Relaxed structures: La2Hf2O5Se2

Biaxial strain was applied to La2Hf2O5Se2 in the (001) plane. Positive strain is tensile. Indices refer to the conventional cell of the ordered crystal (I4/mmm). The atoms and the rest of the lattice relaxed, so that the only stress is the imposed one.

La2Hf2O5Se2 (I4/mmm), relaxed in r2SCAN (VASP):
{"group": "I4/mmm", "cell": {"a": 4.051, "c": 24.732}, "sites": [["Hf", "4e", 0, 0, 0.0778], ["La", "4e", 0, 0, 0.3363], ["O", "2a", 0, 0, 0], ["O", "8g", 0, 0.5, 0.0979], ["Se", "4e", 0, 0, 0.2036]]}

La2Hf2O5Se2 (I4/mmm), relaxed in PBEsol (VASP):
{"group": "I4/mmm", "cell": {"a": 4.032, "c": 24.409}, "sites": [["Hf", "4e", 0, 0, 0.079], ["La", "4e", 0, 0, 0.3351], ["O", "2a", 0, 0, 0], ["O", "8g", 0, 0.5, 0.0994], ["Se", "4e", 0, 0, 0.2049]]}

La2Hf2O5Se2 (I4/mmm), -1.5% biaxial strain in the (001) plane, relaxed in r2SCAN (VASP):
{"group": "I4/mmm", "cell": {"a": 3.99, "c": 25.194}, "sites": [["Hf", "4e", 0, 0, 0.0765], ["La", "4e", 0, 0, 0.3365], ["O", "2a", 0, 0, 0], ["O", "8g", 0, 0.5, 0.0978], ["Se", "4e", 0, 0, 0.2039]]}

La2Hf2O5Se2 (I4/mmm), -1.5% biaxial strain in the (001) plane, relaxed in PBEsol (VASP):
{"group": "I4/mmm", "cell": {"a": 3.971, "c": 24.819}, "sites": [["Hf", "4e", 0, 0, 0.0777], ["La", "4e", 0, 0, 0.335], ["O", "2a", 0, 0, 0], ["O", "8g", 0, 0.5, 0.0994], ["Se", "4e", 0, 0, 0.2054]]}

La2Hf2O5Se2 (I4/mmm), -0.75% biaxial strain in the (001) plane, relaxed in r2SCAN (VASP):
{"group": "I4/mmm", "cell": {"a": 4.02, "c": 24.959}, "sites": [["Hf", "4e", 0, 0, 0.0772], ["La", "4e", 0, 0, 0.3364], ["O", "2a", 0, 0, 0], ["O", "8g", 0, 0.5, 0.0979], ["Se", "4e", 0, 0, 0.2037]]}

La2Hf2O5Se2 (I4/mmm), -0.75% biaxial strain in the (001) plane, relaxed in PBEsol (VASP):
{"group": "I4/mmm", "cell": {"a": 4.002, "c": 24.607}, "sites": [["Hf", "4e", 0, 0, 0.0784], ["La", "4e", 0, 0, 0.3351], ["O", "2a", 0, 0, 0], ["O", "8g", 0, 0.5, 0.0994], ["Se", "4e", 0, 0, 0.2051]]}

La2Hf2O5Se2 (I4/mmm), +0.75% biaxial strain in the (001) plane, relaxed in r2SCAN (VASP):
{"group": "I4/mmm", "cell": {"a": 4.081, "c": 24.54}, "sites": [["Hf", "4e", 0, 0, 0.0784], ["La", "4e", 0, 0, 0.3364], ["O", "2a", 0, 0, 0], ["O", "8g", 0, 0.5, 0.0979], ["Se", "4e", 0, 0, 0.2034]]}

La2Hf2O5Se2 (I4/mmm), +0.75% biaxial strain in the (001) plane, relaxed in PBEsol (VASP):
{"group": "I4/mmm", "cell": {"a": 4.062, "c": 24.224}, "sites": [["Hf", "4e", 0, 0, 0.0795], ["La", "4e", 0, 0, 0.3353], ["O", "2a", 0, 0, 0], ["O", "8g", 0, 0.5, 0.0993], ["Se", "4e", 0, 0, 0.2047]]}

La2Hf2O5Se2 (I4/mmm), +1.5% biaxial strain in the (001) plane, relaxed in r2SCAN (VASP):
{"group": "I4/mmm", "cell": {"a": 4.111, "c": 24.36}, "sites": [["Hf", "4e", 0, 0, 0.0789], ["La", "4e", 0, 0, 0.3365], ["O", "2a", 0, 0, 0], ["O", "8g", 0, 0.5, 0.0979], ["Se", "4e", 0, 0, 0.2033]]}

La2Hf2O5Se2 (I4/mmm), +1.5% biaxial strain in the (001) plane, relaxed in PBEsol (VASP):
{"group": "I4/mmm", "cell": {"a": 4.092, "c": 24.054}, "sites": [["Hf", "4e", 0, 0, 0.0801], ["La", "4e", 0, 0, 0.3354], ["O", "2a", 0, 0, 0], ["O", "8g", 0, 0.5, 0.0992], ["Se", "4e", 0, 0, 0.2045]]}

La2Hf2O5Se2 (I4/mmm), +1.5% biaxial strain in the (001) plane, other dimensions held, relaxed in r2SCAN (VASP):
{"group": "I4/mmm", "cell": {"a": 4.111, "c": 24.745}, "sites": [["Hf", "4e", 0, 0, 0.078], ["La", "4e", 0, 0, 0.3375], ["O", "2a", 0, 0, 0], ["O", "8g", 0, 0.5, 0.0972], ["Se", "4e", 0, 0, 0.2023]]}

La2Hf2O5Se2 (I4/mmm), +1.5% biaxial strain in the (001) plane, other dimensions held, relaxed in PBEsol (VASP):
{"group": "I4/mmm", "cell": {"a": 4.092, "c": 24.409}, "sites": [["Hf", "4e", 0, 0, 0.0792], ["La", "4e", 0, 0, 0.3362], ["O", "2a", 0, 0, 0], ["O", "8g", 0, 0.5, 0.0987], ["Se", "4e", 0, 0, 0.2038]]}
